Relaxed structures: YCoIn5

One point defect at a time was put into YCoIn5: Co vacancy; In-on-Y antisite. The perfect cell has 28 atoms. Its lattice was held, and the atoms relaxed.

A neutral Co vacancy in YCoIn5 (P4/mmm), 28-atom cell, relaxed in r2SCAN:
{"group": "I4/mmm", "cell": {"a": 9.092, "c": 14.9}, "sites": [["Co", "2b", 0, 0, 0.5], ["Co", "4c", 0, 0.5, 0], ["In", "8f", 0.25, 0.25, 0.25], ["In", "16n", 0, 0.2474, 0.0961], ["In", "16n", 0, 0.2507, 0.4034], ["Y", "4d", 0, 0.5, 0.25], ["Y", "4e", 0, 0, 0.2502]]}

A neutral Co vacancy in YCoIn5 (P4/mmm), 28-atom cell, relaxed in PBEsol:
{"group": "I4/mmm", "cell": {"a": 9.011, "c": 14.779}, "sites": [["Co", "2b", 0, 0, 0.5], ["Co", "4c", 0, 0.5, 0], ["In", "8f", 0.25, 0.25, 0.25], ["In", "16n", 0, 0.2469, 0.0964], ["In", "16n", 0, 0.2508, 0.4031], ["Y", "4d", 0, 0.5, 0.25], ["Y", "4e", 0, 0, 0.2505]]}

A neutral In-on-Y antisite in YCoIn5 (P4/mmm), 28-atom cell, relaxed in r2SCAN:
{"group": "I4/mmm", "cell": {"a": 9.092, "c": 14.9}, "sites": [["Co", "4d", 0, 0.5, 0.25], ["Co", "4e", 0, 0, 0.256], ["In", "2a", 0, 0, 0], ["In", "8h", 0.2478, 0.2478, 0], ["In", "16n", 0, 0.2476, 0.1551], ["In", "16n", 0, 0.2518, 0.348], ["Y", "2b", 0, 0, 0.5], ["Y", "4c", 0, 0.5, 0]]}

A neutral In-on-Y antisite in YCoIn5 (P4/mmm), 28-atom cell, relaxed in PBEsol:
{"group": "I4/mmm", "cell": {"a": 9.011, "c": 14.779}, "sites": [["Co", "4d", 0, 0.5, 0.25], ["Co", "4e", 0, 0, 0.2557], ["In", "2a", 0, 0, 0], ["In", "8h", 0.2483, 0.2483, 0], ["In", "16n", 0, 0.248, 0.1548], ["In", "16n", 0, 0.2515, 0.3485], ["Y", "2b", 0, 0, 0.5], ["Y", "4c", 0, 0.5, 0]]}
